Relaxed structures: Ni3Fe

A uniaxial stress strained Ni3Fe along [110]. Positive strain is tensile. The atoms and the rest of the lattice relaxed, so that the only stress is the imposed one.

Ni3Fe (Pm-3m), -1% uniaxial strain along [110], spin-polarized, relaxed in r2SCAN (our DFT code):
{"group": "Cmmm", "cell": {"a": 4.92, "b": 4.968, "c": 3.533}, "sites": [["Fe", "2a", 0, 0, 0], ["Ni", "2b", 0, 0.5, 0], ["Ni", "4f", 0.25, 0.25, 0.5]]}

Ni3Fe (Pm-3m), -1% uniaxial strain along [110], spin-polarized, relaxed in PBEsol (our DFT code):
{"group": "Cmmm", "cell": {"a": 4.884, "b": 4.933, "c": 3.508}, "sites": [["Fe", "2a", 0, 0, 0], ["Ni", "2b", 0, 0.5, 0], ["Ni", "4f", 0.25, 0.25, 0.5]]}

Ni3Fe (Pm-3m), -1% uniaxial strain along [110], spin-polarized, relaxed in LDA (VASP):
{"group": "Cmmm", "cell": {"a": 4.83, "b": 4.879, "c": 3.47}, "sites": [["Fe", "2a", 0, 0, 0], ["Ni", "2b", 0, 0.5, 0], ["Ni", "4f", 0.25, 0.25, 0.5]]}

Ni3Fe (Pm-3m), -1% uniaxial strain along [110], spin-polarized, relaxed in r2SCAN+rVV10 (our DFT code):
{"group": "Cmmm", "cell": {"a": 4.903, "b": 4.951, "c": 3.521}, "sites": [["Fe", "2a", 0, 0, 0], ["Ni", "2b", 0, 0.5, 0], ["Ni", "4f", 0.25, 0.25, 0.5]]}

Ni3Fe (Pm-3m), -1% uniaxial strain along [110], spin-polarized, relaxed in HSE06 (our DFT code):
{"group": "Cmmm", "cell": {"a": 4.982, "b": 5.028, "c": 3.579}, "sites": [["Fe", "2a", 0, 0, 0], ["Ni", "2b", 0, 0.5, 0], ["Ni", "4f", 0.25, 0.25, 0.5]]}

Ni3Fe (Pm-3m), -2% uniaxial strain along [110], spin-polarized, relaxed in r2SCAN (our DFT code):
{"group": "Cmmm", "cell": {"a": 4.87, "b": 4.967, "c": 3.554}, "sites": [["Fe", "2a", 0, 0, 0], ["Ni", "2b", 0, 0.5, 0], ["Ni", "4f", 0.25, 0.25, 0.5]]}

Ni3Fe (Pm-3m), -2% uniaxial strain along [110], spin-polarized, relaxed in PBEsol (our DFT code):
{"group": "Cmmm", "cell": {"a": 4.834, "b": 4.933, "c": 3.527}, "sites": [["Fe", "2a", 0, 0, 0], ["Ni", "2b", 0, 0.5, 0], ["Ni", "4f", 0.25, 0.25, 0.5]]}

Ni3Fe (Pm-3m), -2% uniaxial strain along [110], spin-polarized, relaxed in LDA (VASP):
{"group": "Cmmm", "cell": {"a": 4.781, "b": 4.879, "c": 3.489}, "sites": [["Fe", "2a", 0, 0, 0], ["Ni", "2b", 0, 0.5, 0], ["Ni", "4f", 0.25, 0.25, 0.5]]}

Ni3Fe (Pm-3m), -2% uniaxial strain along [110], spin-polarized, relaxed in r2SCAN+rVV10 (our DFT code):
{"group": "Cmmm", "cell": {"a": 4.853, "b": 4.949, "c": 3.542}, "sites": [["Fe", "2a", 0, 0, 0], ["Ni", "2b", 0, 0.5, 0], ["Ni", "4f", 0.25, 0.25, 0.5]]}

Ni3Fe (Pm-3m), -2% uniaxial strain along [110], spin-polarized, relaxed in HSE06 (our DFT code):
{"group": "Cmmm", "cell": {"a": 4.931, "b": 5.026, "c": 3.598}, "sites": [["Fe", "2a", 0, 0, 0], ["Ni", "2b", 0, 0.5, 0], ["Ni", "4f", 0.25, 0.25, 0.5]]}

Ni3Fe (Pm-3m), -3% uniaxial strain along [110], spin-polarized, relaxed in r2SCAN (our DFT code):
{"group": "Cmmm", "cell": {"a": 4.82, "b": 4.965, "c": 3.573}, "sites": [["Fe", "2a", 0, 0, 0], ["Ni", "2b", 0, 0.5, 0], ["Ni", "4f", 0.25, 0.25, 0.5]]}

Ni3Fe (Pm-3m), -3% uniaxial strain along [110], spin-polarized, relaxed in PBEsol (our DFT code):
{"group": "Cmmm", "cell": {"a": 4.785, "b": 4.933, "c": 3.546}, "sites": [["Fe", "2a", 0, 0, 0], ["Ni", "2b", 0, 0.5, 0], ["Ni", "4f", 0.25, 0.25, 0.5]]}

Ni3Fe (Pm-3m), -3% uniaxial strain along [110], spin-polarized, relaxed in LDA (VASP):
{"group": "Cmmm", "cell": {"a": 4.732, "b": 4.879, "c": 3.509}, "sites": [["Fe", "2a", 0, 0, 0], ["Ni", "2b", 0, 0.5, 0], ["Ni", "4f", 0.25, 0.25, 0.5]]}

Ni3Fe (Pm-3m), -3% uniaxial strain along [110], spin-polarized, relaxed in r2SCAN+rVV10 (our DFT code):
{"group": "Cmmm", "cell": {"a": 4.804, "b": 4.948, "c": 3.561}, "sites": [["Fe", "2a", 0, 0, 0], ["Ni", "2b", 0, 0.5, 0], ["Ni", "4f", 0.25, 0.25, 0.5]]}

Ni3Fe (Pm-3m), -3% uniaxial strain along [110], spin-polarized, relaxed in HSE06 (our DFT code):
{"group": "Cmmm", "cell": {"a": 4.881, "b": 5.022, "c": 3.618}, "sites": [["Fe", "2a", 0, 0, 0], ["Ni", "2b", 0, 0.5, 0], ["Ni", "4f", 0.25, 0.25, 0.5]]}

Ni3Fe (Pm-3m), -3% uniaxial strain along [110], other dimensions held, spin-polarized, relaxed in r2SCAN (our DFT code):
{"group": "Cmmm", "cell": {"a": 4.82, "b": 4.97, "c": 3.514}, "sites": [["Fe", "2a", 0, 0, 0], ["Ni", "2b", 0, 0.5, 0], ["Ni", "4f", 0.25, 0.25, 0.5]]}

Ni3Fe (Pm-3m), -3% uniaxial strain along [110], other dimensions held, spin-polarized, relaxed in PBEsol (our DFT code):
{"group": "Cmmm", "cell": {"a": 4.785, "b": 4.933, "c": 3.488}, "sites": [["Fe", "2a", 0, 0, 0], ["Ni", "2b", 0, 0.5, 0], ["Ni", "4f", 0.25, 0.25, 0.5]]}

Ni3Fe (Pm-3m), -3% uniaxial strain along [110], other dimensions held, spin-polarized, relaxed in LDA (VASP):
{"group": "Cmmm", "cell": {"a": 4.732, "b": 4.879, "c": 3.45}, "sites": [["Fe", "2a", 0, 0, 0], ["Ni", "2b", 0, 0.5, 0], ["Ni", "4f", 0.25, 0.25, 0.5]]}

Ni3Fe (Pm-3m), -3% uniaxial strain along [110], other dimensions held, spin-polarized, relaxed in r2SCAN+rVV10 (our DFT code):
{"group": "Cmmm", "cell": {"a": 4.804, "b": 4.952, "c": 3.502}, "sites": [["Fe", "2a", 0, 0, 0], ["Ni", "2b", 0, 0.5, 0], ["Ni", "4f", 0.25, 0.25, 0.5]]}

Ni3Fe (Pm-3m), -3% uniaxial strain along [110], other dimensions held, spin-polarized, relaxed in HSE06 (our DFT code):
{"group": "Cmmm", "cell": {"a": 4.881, "b": 5.032, "c": 3.558}, "sites": [["Fe", "2a", 0, 0, 0], ["Ni", "2b", 0, 0.5, 0], ["Ni", "4f", 0.25, 0.25, 0.5]]}
